Relaxed structures: ZrTi3O8

In ZrTi3O8, every Zr atom was replaced by C, Sn or Hf. Each began in the structure of ZrTi3O8, and the atoms and the lattice relaxed within its symmetry.

SnTi3O8 (P3m1), unstable to distortion according to a learned potential, relaxed in PBE (VASP):
{"group": "P3m1", "cell": {"a": 6.035, "c": 9.86}, "sites": [["O", "1a", 0, 0, 0.7625], ["O", "1c", "2/3", "1/3", 0.2442], ["O", "3d", 0.3328, 0.1664, 0.0036], ["O", "3d", 0.3446, 0.1723, 0.4936], ["Sn", "1a", 0, 0, 0.5654], ["Ti", "1a", 0, 0, 0.946], ["Ti", "1c", "2/3", "1/3", 0.0607], ["Ti", "1c", "2/3", "1/3", 0.4298]]}
